Relaxed structures: MgNi2O4

The amount of Mn in MgNi2O4 was varied, by putting it in place of one Ni atom in cells of 28 and 14 atoms. In each cell the atoms and the lattice relaxed.

MgNi2O4 (I41/a), spin-polarized, relaxed in PBEsol (VASP):
{"group": "I4_1/a", "origin": 2, "cell": {"a": 5.841, "c": 8.072}, "sites": [["Mg", "4a", 0, 0.25, 0.125], ["Ni", "8d", 0, 0, 0.5], ["O", "16f", 0.0241, 0.0239, 0.7336]]}

MgNi2O4 (I41/a), spin-polarized, relaxed in PBE (SIESTA):
{"group": "I4_1/a", "origin": 2, "cell": {"a": 5.919, "c": 8.223}, "sites": [["Mg", "4a", 0, 0.25, 0.125], ["Ni", "8d", 0, 0, 0.5], ["O", "16f", 0.0179, 0.0261, 0.735]]}

Mn substituting for Ni in MgNi2O4 (I41/a), 12.5% Mn, spin-polarized, relaxed in PBEsol (VASP):
28
Lattice="-5.8048 -0.0028 -0.0005 -0.0028 -5.8064 -0.0034 0.0005 0.0046 8.2147" pbc="T T T"
O -4.26 -3.028 0.882
O -4.167 -5.774 1
Mn -2.904 -4.356 1.024
O -1.642 -2.937 1.048
Ni -2.903 -1.452 1.026
O -1.549 -5.683 1.166
Mg -5.797 -2.944 2.103
O -3.031 -4.408 2.92
O -2.903 -1.206 2.945
Ni -4.358 -5.788 3.082
Ni -1.452 -5.795 3.08
O -0.014 -4.56 3.232
O -5.676 -1.338 3.234
Mg -2.909 -2.829 4.087
O -1.335 -0.107 4.974
O -4.553 -5.755 5.124
Ni -0.002 -4.352 5.132
O -1.255 -2.951 5.139
Ni 0 -1.449 5.133
O -4.47 -2.793 5.292
Mg -2.896 -0.071 6.18
O -5.794 -4.147 7.031
O -0.129 -1.563 7.032
Ni -4.356 -2.912 7.182
Ni -1.45 -2.919 7.181
O -2.778 -4.299 7.343
O -2.903 -1.694 7.321
Mg -0.011 -5.763 8.159

Mn substituting for Ni in MgNi2O4 (I41/a), 12.5% Mn, spin-polarized, relaxed in PBE (SIESTA):
28
Lattice="-5.8912 0.0039 -0.001 0.0039 -5.9016 0.007 0.0012 -0.0101 8.3347" pbc="T T T"
O -4.304 -3.069 0.913
O -4.231 -5.849 1.034
Mn -2.943 -4.426 1.047
Ni -2.944 -1.475 1.043
O -1.654 -3.002 1.059
O -1.581 -5.782 1.18
Mg -5.877 -3.003 2.142
O -3.051 -4.485 2.966
O -2.953 -1.23 2.989
Ni -4.419 -5.889 3.134
Ni -1.471 -5.895 3.137
O 0 -4.647 3.291
O -5.788 -1.366 3.291
Mg -2.939 -2.873 4.142
O -1.361 -0.104 5.06
O -4.631 -5.894 5.211
Ni 0.004 -4.433 5.214
O -1.253 -2.967 5.216
Ni 0.002 -1.482 5.211
O -4.527 -2.856 5.361
Mg -2.949 -0.087 6.278
O -5.884 -4.215 7.137
O -0.1 -1.594 7.13
Ni -4.413 -2.966 7.291
Ni -1.465 -2.972 7.294
O -2.934 -1.729 7.431
O -2.833 -4.376 7.461
Mg -0.007 -5.858 8.285

Mn substituting for Ni in MgNi2O4 (I41/a), 25% Mn, spin-polarized, relaxed in PBEsol (VASP):
14
Lattice="-2.913 2.9129 4.1204 2.913 -2.8996 4.111 2.913 2.8996 -4.1112" pbc="T T T"
Ni 1.457 2.905 -1.024
O 3.013 1.518 -0.865
O 1.554 2.777 0.916
O 1.654 0.033 1.005
Mn 2.913 1.455 1.031
O 4.272 0.133 1.146
Mg 0 2.839 2.112
O 2.913 -1.216 2.92
O 2.813 1.392 2.927
Ni 1.457 0.005 3.087
O 0 1.226 3.254
Mg 2.913 -2.829 4.061
Ni 0 1.461 5.147
O 1.259 -0.023 5.169

Mn substituting for Ni in MgNi2O4 (I41/a), 25% Mn, spin-polarized, relaxed in PBE (SIESTA):
14
Lattice="-2.9518 2.9519 4.1758 2.9517 -2.9526 4.1763 2.9566 2.9574 -4.1766" pbc="T T T"
Ni 1.479 2.956 -1.044
O 3.044 1.546 -0.875
O 1.589 2.828 0.933
O 1.675 0.046 1.031
Mn 2.955 1.48 1.044
O 4.322 0.131 1.154
Mg 0.002 2.878 2.141
O 2.956 -1.238 2.967
O 2.867 1.413 2.963
Ni 1.477 0.001 3.132
O -0.001 1.24 3.297
Mg 2.952 -2.876 4.123
O 1.28 -0.044 5.233
Ni 0.001 1.477 5.22
